Relaxed structures: BiSbSe3

In BiSbSe3, every Bi atom was replaced by Sc, Ga, Y or In. Each began in the structure of BiSbSe3, and the atoms and the lattice relaxed within its symmetry.

GaSbSe3 (Cc), relaxed in PBEsol (VASP):
{"group": "Cc", "cell": {"a": 10.619, "b": 7.346, "c": 7.125, "beta": 105.79}, "sites": [["Ga", "4a", 0.189, 0.4009, 0.7993], ["Sb", "4a", 0.3279, 0.1376, 0.2771], ["Se", "4a", 0.1598, 0.0867, 0.8946], ["Se", "4a", 0.3271, 0.462, 0.5903], ["Se", "4a", 0.4962, 0.0901, 0.6887]]}

YSbSe3 (Cc), held on the lattice of BiSbSe3, relaxed in PBEsol (VASP):
{"group": "Cc", "cell": {"a": 10.492, "b": 7.451, "c": 7.257, "beta": 108.33}, "sites": [["Sb", "4a", 0.3237, 0.1761, 0.2794], ["Se", "4a", 0.0041, 0.4211, 0.2799], ["Se", "4a", 0.1515, 0.039, 0.9663], ["Se", "4a", 0.3472, 0.4486, 0.0456], ["Y", "4a", 0.1736, 0.3176, 0.6788]]}
